Crystal record: Hf4Co2C (Fd-3m)

The starting structure is that of Ta4Ni2C (Fd-3m), with Ni replaced by Co, and Ta replaced by Hf.

VASP relaxed the atoms and the lattice in PBE, with PBE PAW potentials (C, Co, Hf_pv), a 520 eV cutoff, Gaussian smearing of 0.1 eV and 4×4×4 k-points along the computed cell's own vectors. The spins are collinear and spin–orbit coupling is left out, so no moment has an orbital part. An atom's moment is the part within a sphere round it, so the atoms' moments needn't add up to the cell's.

Computing times, on virtual CPUs of a shared Intel Xeon server
Method | k-points | Work | Runs | Total CPU time
PBE (VASP) | 4×4×4 | 1 cell of 28 atoms, relaxed | 5 | 4.6 h
A total includes any relaxation, mostly from another method's geometry, and further runs for band edges, spin states, other properties or references, whose cells and meshes can differ.

The PBE formation energy is against the pure elements, each relaxed by the same method, and has no fitted corrections. In a test on known compounds, such values lay typically 0.05 eV per atom from measured enthalpies, and over 0.18 in one case of ten. It doesn't show whether the crystal is stable against other compounds.

The crystal is cubic (Fd-3m). Its 28-atom cell in POSCAR format:
Hf4Co2C
1.0
0 6.0511 6.0511
6.0511 0 6.0511
6.0511 6.0511 0
C Co Hf
4 8 16
Direct
0.125 0.125 0.125
0.125 0.125 0.625
0.625 0.125 0.125
0.125 0.625 0.125
0.8341 0.8341 0.8341
0.8341 0.8341 0.4978
0.4978 0.8341 0.8341
0.8341 0.4978 0.8341
0.4159 0.4159 0.4159
0.4159 0.4159 0.7522
0.4159 0.7522 0.4159
0.7522 0.4159 0.4159
0.625 0.625 0.625
0.625 0.625 0.125
0.125 0.625 0.625
0.625 0.125 0.625
0.4365 0.0635 0.0635
0.0635 0.4365 0.4365
0.0635 0.4365 0.0635
0.0635 0.0635 0.4365
0.4365 0.0635 0.4365
0.4365 0.4365 0.0635
0.1865 0.8135 0.1865
0.8135 0.1865 0.8135
0.8135 0.1865 0.1865
0.1865 0.1865 0.8135
0.1865 0.8135 0.8135
0.8135 0.8135 0.1865

Spin moments in μB, in the same order of atoms:
PBE: 0.00 0.00 0.00 0.00 0.00 0.00 0.00 0.00 0.00 0.00 0.00 0.00 0.00 0.00 0.00 0.00 0.00 0.00 0.00 0.00 0.00 0.00 0.00 0.00 0.00 0.00 0.00 0.00

Net spin moment of the 28-atom cell: PBE gives 0.00 μB
Formation energy: PBE gives −0.500 eV/atom
Volume: PBE gives 15.83 Å³ per atom

In PBE the state given has no atom with a moment of 0.1 μB or more, and no gap or one of under 0.1 eV. Its spins started with sizes of 2.5 μB on Co. The crystal was first relaxed from a start with parallel spins, and two other patterns of signs were then tried at that geometry. Both ended with much the same moments as the first. An order that wasn't tried may lie lower. The relaxation kept the symmetry of the atoms and their starting spins. Any distortions of under 0.02 Å were then averaged out.